Relaxed structures: HgCd3S4

In HgCd3S4, every S atom was replaced by Se or Te. Each began in the structure of HgCd3S4, and the atoms and the lattice relaxed within its symmetry.

HgCd3Se4 (R3m), held on the lattice of HgCd3S4, relaxed in HSE06 (VASP):
{"group": "R3m", "cell": {"a": 4.175, "c": 40.857}, "sites": [["Cd", "3a", 0, 0, 0.2496], ["Cd", "3a", 0, 0, 0.4999], ["Cd", "3a", 0, 0, 0.7501], ["Hg", "3a", 0, 0, 0.0002], ["Se", "3a", 0, 0, 0.063], ["Se", "3a", 0, 0, 0.3121], ["Se", "3a", 0, 0, 0.5624], ["Se", "3a", 0, 0, 0.8127]]}

HgCd3Se4 (R3m), held on the lattice of HgCd3S4, relaxed in PBEsol (VASP):
{"group": "R3m", "cell": {"a": 4.137, "c": 40.461}, "sites": [["Cd", "3a", 0, 0, 0.2494], ["Cd", "3a", 0, 0, 0.4999], ["Cd", "3a", 0, 0, 0.7502], ["Hg", "3a", 0, 0, 0.0003], ["Se", "3a", 0, 0, 0.0632], ["Se", "3a", 0, 0, 0.3118], ["Se", "3a", 0, 0, 0.5624], ["Se", "3a", 0, 0, 0.8127]]}

HgCd3Se4 (R3m), held on the lattice of HgCd3S4, relaxed in r2SCAN (VASP):
{"group": "R3m", "cell": {"a": 4.172, "c": 40.811}, "sites": [["Cd", "3a", 0, 0, 0.2494], ["Cd", "3a", 0, 0, 0.4999], ["Cd", "3a", 0, 0, 0.7502], ["Hg", "3a", 0, 0, 0.0003], ["Se", "3a", 0, 0, 0.0632], ["Se", "3a", 0, 0, 0.3119], ["Se", "3a", 0, 0, 0.5624], ["Se", "3a", 0, 0, 0.8127]]}
